Relaxed structures: RbLaAu4O8

One point defect at a time was put into RbLaAu4O8: O vacancy (site 2 of 2); Au interstitial. The perfect cell has 28 atoms. Its lattice was held, and the atoms relaxed.

A neutral O vacancy (site 2 of 2) in RbLaAu4O8 (I-4), 28-atom cell, relaxed in PBEsol (Quantum ESPRESSO):
27
Lattice="0 6.2856 0 6.2856 0 0 0 0 -10.1912" pbc="T T T"
O 1.492 2.409 -9.703
O 4.973 4.055 -9.596
Au 3.255 1.755 -9.017
Au 3.238 4.789 -8.926
O 4.962 1.184 -8.107
O 1.445 5.231 -8.14
La 0.06 3.176 -7.63
O 2.045 1.667 -7.275
O 4.227 4.668 -7.205
Au 4.733 0.142 -6.387
Au 1.522 6.228 -6.414
O 0.758 4.532 -5.653
O 5.471 1.792 -5.534
Rb 3.132 3.095 -5.075
O 1.719 0.795 -4.6
O 4.451 5.497 -4.632
Au 6.12 4.692 -3.861
Au 0.052 1.502 -3.73
O 1.61 4.214 -3.05
O 4.593 1.741 -2.662
La 3.095 6.149 -2.662
O 5.046 4.692 -2.182
O 1.187 1.451 -2.082
Au 1.614 3.256 -1.296
Au 4.651 2.896 -0.988
O 2.362 4.975 -0.561
Rb 6.269 0.047 -0.087

A neutral Au interstitial in RbLaAu4O8 (I-4), 28-atom cell, spin-polarized, relaxed in PBEsol (Quantum ESPRESSO):
29
Lattice="0 6.2856 0 6.2856 0 0 0 0 -10.1912" pbc="T T T"
O 1.382 2.342 -9.712
O 4.961 3.906 -9.713
Au 3.09 1.43 -9.061
Au 3.253 4.817 -9.06
O 4.925 1.079 -8.126
O 1.419 5.168 -8.126
La 0.029 3.123 -7.716
O 1.97 1.52 -7.3
O 4.372 4.727 -7.3
Au 3.172 3.123 -6.948
Au 4.784 0.166 -6.349
Au 1.559 6.081 -6.348
O 5.563 1.846 -5.581
O 0.78 4.401 -5.581
O 1.894 0.748 -4.611
O 4.449 5.5 -4.611
Rb 3.17 3.124 -4.259
Au 0.222 1.515 -3.837
Au 6.12 4.733 -3.837
O 4.797 1.835 -2.896
O 1.545 4.414 -2.895
La 3.172 6.267 -2.549
O 1.245 1.464 -2.124
O 5.097 4.785 -2.124
Au 4.783 2.985 -1.272
Au 1.559 3.263 -1.271
O 4.023 1.268 -0.612
O 2.32 4.979 -0.611
Rb 0.029 6.267 -0.058
